Relaxed structures: MoCo3

One point defect at a time was put into MoCo3: Mo vacancy; Co-on-Mo antisite. The perfect cell has 32 atoms. Its lattice was held, and the atoms relaxed.

A neutral Mo vacancy in MoCo3 (I4/mmm), 32-atom cell, spin-polarized, relaxed in r2SCAN:
{"group": "I4/mmm", "cell": {"a": 7.195, "c": 14.186}, "sites": [["Co", "4d", 0, 0.5, 0.25], ["Co", "4e", 0, 0, 0.2505], ["Co", "8h", 0.243, 0.243, 0], ["Co", "16n", 0, 0.2386, 0.1204], ["Co", "16n", 0, 0.2503, 0.3761], ["Mo", "2b", 0, 0, 0.5], ["Mo", "4c", 0, 0.5, 0], ["Mo", "8f", 0.25, 0.25, 0.25]]}

A neutral Mo vacancy in MoCo3 (I4/mmm), 32-atom cell, spin-polarized, relaxed in PBEsol:
{"group": "I4/mmm", "cell": {"a": 7.113, "c": 14.201}, "sites": [["Co", "4d", 0, 0.5, 0.25], ["Co", "4e", 0, 0, 0.2491], ["Co", "8h", 0.2425, 0.2425, 0], ["Co", "16n", 0, 0.2434, 0.1232], ["Co", "16n", 0, 0.2492, 0.3753], ["Mo", "2b", 0, 0, 0.5], ["Mo", "4c", 0, 0.5, 0], ["Mo", "8f", 0.25, 0.25, 0.25]]}

A neutral Co-on-Mo antisite in MoCo3 (I4/mmm), 32-atom cell, spin-polarized, relaxed in r2SCAN:
{"group": "I4/mmm", "cell": {"a": 7.195, "c": 14.186}, "sites": [["Co", "2a", 0, 0, 0], ["Co", "4d", 0, 0.5, 0.25], ["Co", "4e", 0, 0, 0.2511], ["Co", "8h", 0.2438, 0.2438, 0], ["Co", "16n", 0, 0.2443, 0.1231], ["Co", "16n", 0, 0.2505, 0.376], ["Mo", "2b", 0, 0, 0.5], ["Mo", "4c", 0, 0.5, 0], ["Mo", "8f", 0.25, 0.25, 0.25]]}

A neutral Co-on-Mo antisite in MoCo3 (I4/mmm), 32-atom cell, spin-polarized, relaxed in PBEsol:
{"group": "I4/mmm", "cell": {"a": 7.113, "c": 14.201}, "sites": [["Co", "2a", 0, 0, 0], ["Co", "4d", 0, 0.5, 0.25], ["Co", "4e", 0, 0, 0.2504], ["Co", "8h", 0.2454, 0.2454, 0], ["Co", "16n", 0, 0.2448, 0.124], ["Co", "16n", 0, 0.2503, 0.3755], ["Mo", "2b", 0, 0, 0.5], ["Mo", "4c", 0, 0.5, 0], ["Mo", "8f", 0.25, 0.25, 0.25]]}
